Relaxed structures: PbTe

One point defect at a time was put into PbTe: Te vacancy; Pb vacancy; F interstitial. The perfect cell has 32 atoms. Its lattice was held, and the atoms relaxed.

A neutral Te vacancy in PbTe (Fm-3m), 32-atom cell, relaxed in PBE (Quantum ESPRESSO):
{"group": "R3m", "cell": {"a": 18.556, "c": 11.363}, "sites": [["Pb", "3a", 0, 0, 0.6159], ["Pb", "9b", 0.0902, 0.1804, 0.3013], ["Pb", "9b", 0.1319, 0.0659, 0.9636], ["Pb", "9b", 0.1669, 0.3337, 0.9515], ["Pb", "18c", 0.0833, 0.4092, 0.2878], ["Te", "9b", 0.0013, 0.5006, 0.1296], ["Te", "9b", 0.083, 0.166, 0.7908], ["Te", "9b", 0.1679, 0.0839, 0.4597], ["Te", "18c", 0.0851, 0.4182, 0.7912]]}

A neutral F interstitial in PbTe (Fm-3m), 32-atom cell, relaxed in PBE (Quantum ESPRESSO):
{"group": "I-43m", "cell": {"a": 13.121}, "sites": [["F", "2a", 0, 0, 0], ["Pb", "8c", 0.1143, 0.1143, 0.1143], ["Pb", "24g", 0.1196, 0.3727, 0.3727], ["Te", "8c", 0.1362, 0.1362, 0.8638], ["Te", "24g", 0.1221, 0.1221, 0.3704]]}
